Relaxed structures: BeHgZn2S4

Films of BeHgZn2S4 with (11-20) faces were cut to different thicknesses. Each has the bulk's composition, and bare surfaces. Indices refer to the conventional cell of the ordered crystal (R3m). The in-plane lattice was held at the bulk's, and all atoms relaxed.

BeHgZn2S4 (R3m), relaxed in HSE06 (VASP):
{"group": "R3m", "cell": {"a": 3.801, "c": 38.059}, "sites": [["Be", "3a", 0, 0, 0.2543], ["Hg", "3a", 0, 0, 0.5062], ["S", "3a", 0, 0, 0.0581], ["S", "3a", 0, 0, 0.3088], ["S", "3a", 0, 0, 0.5718], ["S", "3a", 0, 0, 0.8073], ["Zn", "3a", 0, 0, 0.7464], ["Zn", "3a", 0, 0, 0.9971]]}

The (11-20) surface of BeHgZn2S4 (R3m), 3.8 Å film, relaxed in HSE06 (VASP):
16
Lattice="12.8754 -0.0044 0 -1.12 6.4878 0 0 0 14.8822" pbc="T T F"
S 6.732 4.753 6.09
S 0.806 1.3 6.402
S 10.14 2.957 6.352
S 2.745 6.313 6.748
Zn 8.814 4.694 7.028
Zn 12.3 2.967 7.085
Be 2.676 1.44 7.155
Hg 5.188 6.375 7.175
Hg 5.748 3.131 7.707
Be 2.116 4.684 7.727
Zn 11.74 6.211 7.797
Zn 9.374 1.45 7.854
S 3.305 3.069 8.134
S 0.246 4.544 8.48
S 9.58 6.2 8.53
S 7.292 1.509 8.792

The (11-20) surface of BeHgZn2S4 (R3m), 3.8 Å film, relaxed in PBEsol (VASP):
16
Lattice="12.7754 -0.0001 0 -1.1091 6.4249 0 0 0 14.8822" pbc="T T F"
S 6.701 4.712 6.075
S 10.059 2.931 6.345
S 0.785 1.295 6.396
S 2.73 6.245 6.707
Zn 8.748 4.65 7.044
Zn 12.19 2.943 7.108
Be 2.656 1.421 7.164
Hg 5.159 6.32 7.188
Hg 5.713 3.108 7.695
Be 2.101 4.634 7.718
Zn 9.302 1.438 7.838
Zn 11.635 6.156 7.774
S 3.285 3.033 8.175
S 0.23 4.508 8.486
S 9.505 6.144 8.537
S 7.255 1.499 8.807

The (11-20) surface of BeHgZn2S4 (R3m), 3.8 Å film, relaxed in r2SCAN (VASP):
16
Lattice="12.8682 0.0032 0 -1.1155 6.4619 0 0 0 14.8822" pbc="T T F"
S 6.76 4.742 6.074
S 0.789 1.301 6.41
S 10.136 2.944 6.357
S 2.746 6.294 6.733
Zn 8.817 4.672 7.034
Zn 12.278 2.957 7.103
Be 2.669 1.44 7.158
Hg 5.197 6.357 7.179
Hg 5.754 3.126 7.703
Be 2.111 4.671 7.724
Zn 9.375 1.441 7.848
Zn 11.72 6.188 7.779
S 3.304 3.063 8.149
S 0.231 4.532 8.472
S 9.578 6.175 8.525
S 7.317 1.511 8.808

The (11-20) surface of BeHgZn2S4 (R3m), 5.6 Å film, relaxed in HSE06 (VASP):
24
Lattice="12.8754 -0.0044 0 -1.12 6.4878 0 0 0 16.7645" pbc="T T F"
S 6.659 4.435 6.109
S 0.811 1.301 6.411
S 10.12 2.877 6.356
S 2.603 6.209 6.623
Hg 5.044 6.187 6.643
Zn 12.326 3.065 6.808
Zn 8.82 4.696 6.777
Be 2.719 1.475 7.038
Zn 0.158 0.158 8.382
S 7.273 1.257 8.382
Zn 9.552 1.794 8.382
S 3.312 2.969 8.382
Hg 5.953 3.382 8.382
S 0.187 4.6 8.382
Be 2.233 5.064 8.382
S 9.573 6.196 8.382
Be 2.719 1.475 9.726
Zn 12.326 3.065 9.956
Zn 8.82 4.696 9.987
S 2.603 6.209 10.142
Hg 5.044 6.187 10.121
S 0.811 1.301 10.353
S 10.12 2.877 10.408
S 6.659 4.435 10.655

The (11-20) surface of BeHgZn2S4 (R3m), 5.6 Å film, relaxed in PBEsol (VASP):
24
Lattice="12.7754 -0.0001 0 -1.1091 6.4249 0 0 0 16.7645" pbc="T T F"
S 6.63 4.395 6.101
S 0.787 1.282 6.415
S 10.033 2.841 6.36
S 2.575 6.135 6.615
Hg 5.007 6.124 6.686
Zn 8.754 4.646 6.821
Zn 12.21 3.024 6.859
Be 2.695 1.462 7.054
Zn 0.158 0.173 8.382
S 7.235 1.267 8.382
Zn 9.491 1.797 8.382
S 3.3 2.963 8.382
Hg 5.928 3.397 8.382
S 0.178 4.565 8.382
Be 2.233 4.995 8.382
S 9.508 6.154 8.382
Be 2.695 1.462 9.71
Zn 12.21 3.024 9.905
Zn 8.754 4.646 9.944
S 2.575 6.135 10.149
Hg 5.007 6.124 10.078
S 0.787 1.282 10.35
S 10.033 2.841 10.405
S 6.63 4.395 10.664

The (11-20) surface of BeHgZn2S4 (R3m), 5.6 Å film, relaxed in r2SCAN (VASP):
24
Lattice="12.8682 0.0032 0 -1.1155 6.4619 0 0 0 16.7645" pbc="T T F"
S 6.691 4.425 6.092
S 0.791 1.302 6.417
S 10.118 2.867 6.365
S 2.598 6.184 6.613
Hg 5.041 6.151 6.652
Zn 12.306 3.057 6.842
Zn 8.826 4.673 6.801
Be 2.708 1.477 7.03
Zn 0.145 0.17 8.382
S 7.296 1.257 8.382
Zn 9.555 1.791 8.382
S 3.312 2.966 8.382
Hg 5.974 3.393 8.382
S 0.172 4.594 8.382
Be 2.231 5.039 8.382
S 9.575 6.179 8.382
Be 2.708 1.477 9.734
Zn 12.306 3.057 9.922
Zn 8.826 4.673 9.964
Hg 5.041 6.151 10.112
S 2.598 6.184 10.152
S 0.791 1.302 10.347
S 10.118 2.867 10.4
S 6.691 4.425 10.672

The (11-20) surface of BeHgZn2S4 (R3m), 7.5 Å film, relaxed in HSE06 (VASP):
32
Lattice="12.8754 -0.0044 0 -1.12 6.4878 0 0 0 18.6467" pbc="T T F"
S 6.672 4.506 5.941
S 10.137 2.883 6.327
S 0.817 1.293 6.376
S 2.616 6.181 6.74
Zn 8.784 4.658 6.806
Hg 5.073 6.187 6.756
Zn 12.327 3.025 6.906
Be 2.677 1.422 7.138
Hg 5.81 3.281 7.991
Zn 0.109 0.072 8.22
Zn 9.519 1.721 8.235
S 7.235 1.273 8.443
S 3.281 2.927 8.413
Be 2.251 4.979 8.409
S 9.551 6.151 8.377
S 0.186 4.554 8.458
S 0.746 1.31 10.188
Be 2.811 1.735 10.237
S 6.675 4.517 10.203
S 2.721 6.171 10.234
S 10.111 2.907 10.269
Zn -0.451 3.316 10.427
Zn 8.959 4.965 10.411
Hg 6.37 0.037 10.656
Be 2.117 4.666 11.509
Zn 11.767 6.269 11.741
Zn 9.344 1.414 11.84
S 3.176 2.937 11.907
Hg 5.633 2.943 11.891
S 0.257 4.537 12.27
S 9.577 6.127 12.32
S 7.232 1.262 12.706

The (11-20) surface of BeHgZn2S4 (R3m), 7.5 Å film, relaxed in PBEsol (VASP):
32
Lattice="12.7754 -0.0001 0 -1.1091 6.4249 0 0 0 18.6467" pbc="T T F"
S 6.65 4.471 5.939
S 10.052 2.85 6.344
S 0.789 1.272 6.388
S 2.59 6.107 6.734
Hg 5.039 6.114 6.806
Zn 8.717 4.607 6.857
Zn 12.213 2.983 6.963
Be 2.649 1.404 7.159
Hg 5.773 3.274 7.99
Zn 0.104 0.081 8.235
Zn 9.452 1.722 8.253
S 3.262 2.911 8.424
Be 2.247 4.922 8.418
S 9.48 6.105 8.392
S 7.193 1.272 8.464
S 0.177 4.516 8.47
S 0.732 1.303 10.177
Be 2.802 1.71 10.229
S 6.638 4.484 10.182
S 2.707 6.123 10.222
S 10.035 2.893 10.254
Zn -0.45 3.293 10.412
Zn 8.897 4.934 10.394
Hg 6.327 0.062 10.657
Be 2.095 4.617 11.488
Zn 11.659 6.196 11.684
Zn 9.272 1.395 11.789
Hg 5.593 2.902 11.841
S 3.145 2.894 11.913
S 0.234 4.484 12.258
S 9.497 6.063 12.303
S 7.205 1.259 12.708

The (11-20) surface of BeHgZn2S4 (R3m), 7.5 Å film, relaxed in r2SCAN (VASP):
32
Lattice="12.8682 0.0032 0 -1.1155 6.4619 0 0 0 18.6467" pbc="T T F"
S 6.706 4.513 5.925
S 10.127 2.88 6.342
S 0.793 1.281 6.386
S 2.619 6.152 6.728
Zn 8.781 4.643 6.841
Hg 5.084 6.17 6.787
Zn 12.3 3.004 6.936
Be 2.666 1.414 7.128
Hg 5.808 3.276 7.959
Zn 0.103 0.066 8.225
Zn 9.525 1.727 8.245
S 3.281 2.916 8.408
Be 2.251 4.95 8.399
S 9.555 6.14 8.384
S 7.256 1.288 8.466
S 0.175 4.531 8.46
S 0.733 1.3 10.186
Be 2.809 1.719 10.248
S 6.698 4.519 10.18
S 2.723 6.147 10.239
S 10.112 2.909 10.263
Zn -0.455 3.297 10.422
Zn 8.967 4.958 10.402
Hg 6.365 0.045 10.688
Be 2.109 4.645 11.518
Zn 11.743 6.235 11.71
Zn 9.339 1.412 11.806
S 3.177 2.921 11.919
Hg 5.641 2.939 11.86
S 0.235 4.512 12.26
S 9.569 6.111 12.304
S 7.264 1.282 12.721

The (11-20) surface of BeHgZn2S4 (R3m), 9.4 Å film, relaxed in HSE06 (VASP):
40
Lattice="12.8754 -0.0044 0 -1.12 6.4878 0 0 0 20.5289" pbc="T T F"
S 6.668 4.403 5.927
S 10.14 2.864 6.306
S 0.834 1.291 6.424
Hg 5.011 6.055 6.579
Zn 8.786 4.64 6.76
S 2.59 6.171 6.777
Zn 12.324 3.023 6.868
Be 2.686 1.434 7.198
Hg 5.83 3.307 8.114
S 7.242 1.238 8.19
Zn 9.524 1.719 8.246
Zn 0.12 0.087 8.293
S 9.553 6.145 8.328
S 0.181 4.558 8.409
S 3.281 2.926 8.502
Be 2.237 4.982 8.478
Hg 6.308 0.127 10.264
S 0.743 1.29 10.264
Be 2.825 1.712 10.264
S 10.089 2.87 10.264
Zn -0.484 3.301 10.264
S 6.634 4.49 10.264
Zn 8.931 4.931 10.264
S 2.675 6.135 10.264
S 3.281 2.926 12.027
S 0.181 4.558 12.12
Be 2.237 4.982 12.051
Zn 0.12 0.087 12.236
S 9.553 6.145 12.201
S 7.242 1.238 12.339
Zn 9.524 1.719 12.282
Hg 5.83 3.307 12.415
Be 2.686 1.434 13.331
Zn 12.324 3.023 13.661
Zn 8.786 4.64 13.769
S 2.59 6.171 13.752
Hg 5.011 6.055 13.95
S 0.834 1.291 14.105
S 10.14 2.864 14.223
S 6.668 4.403 14.602

The (11-20) surface of BeHgZn2S4 (R3m), 9.4 Å film, relaxed in PBEsol (VASP):
40
Lattice="12.7754 -0.0001 0 -1.1091 6.4249 0 0 0 20.5289" pbc="T T F"
S 6.653 4.365 5.933
S 10.054 2.834 6.335
S 0.806 1.265 6.444
Hg 4.973 5.968 6.633
Zn 8.723 4.597 6.825
S 2.557 6.093 6.777
Zn 12.21 2.979 6.933
Be 2.657 1.414 7.226
Hg 5.798 3.3 8.12
S 7.201 1.234 8.199
Zn 0.117 0.094 8.315
Zn 9.455 1.72 8.271
S 0.17 4.517 8.43
S 9.485 6.103 8.357
S 3.263 2.912 8.515
Be 2.23 4.92 8.489
Hg 6.254 0.152 10.264
S 0.73 1.281 10.264
Be 2.816 1.692 10.264
S 10.008 2.852 10.264
Zn -0.488 3.268 10.264
S 6.596 4.461 10.264
Zn 8.868 4.894 10.264
S 2.653 6.083 10.264
S 3.263 2.912 12.014
Be 2.23 4.92 12.04
S 0.17 4.517 12.099
Zn 0.117 0.094 12.214
S 9.485 6.103 12.172
S 7.201 1.234 12.33
Zn 9.455 1.72 12.258
Hg 5.798 3.3 12.409
Be 2.657 1.414 13.303
Zn 12.21 2.979 13.596
Zn 8.723 4.597 13.704
S 2.557 6.093 13.752
Hg 4.973 5.968 13.896
S 0.806 1.265 14.085
S 10.054 2.834 14.194
S 6.653 4.365 14.596

The (11-20) surface of BeHgZn2S4 (R3m), 9.4 Å film, relaxed in r2SCAN (VASP):
40
Lattice="12.8682 0.0032 0 -1.1155 6.4619 0 0 0 20.5289" pbc="T T F"
S 6.712 4.388 5.91
S 10.138 2.858 6.333
S 0.811 1.286 6.44
Hg 5.006 5.986 6.576
Zn 8.789 4.621 6.8
S 2.586 6.148 6.763
Zn 12.303 3.009 6.913
Be 2.677 1.436 7.19
Hg 5.848 3.297 8.116
S 7.269 1.226 8.177
Zn 0.105 0.095 8.304
Zn 9.529 1.723 8.267
S 9.553 6.129 8.346
S 0.167 4.55 8.419
S 3.281 2.925 8.497
Be 2.234 4.964 8.473
Hg 6.295 0.172 10.264
S 0.725 1.293 10.264
Be 2.818 1.712 10.264
S 10.09 2.869 10.264
Zn -0.488 3.296 10.264
S 6.647 4.489 10.264
Zn 8.926 4.912 10.264
S 2.671 6.122 10.264
S 3.281 2.925 12.032
S 0.167 4.55 12.11
Be 2.234 4.964 12.056
Zn 0.105 0.095 12.225
S 9.553 6.129 12.183
Zn 9.529 1.723 12.262
S 7.269 1.226 12.352
Hg 5.848 3.297 12.413
Be 2.677 1.436 13.339
Zn 12.303 3.009 13.616
Zn 8.789 4.621 13.729
S 2.586 6.148 13.766
Hg 5.006 5.986 13.952
S 0.811 1.286 14.089
S 10.138 2.858 14.196
S 6.712 4.388 14.619
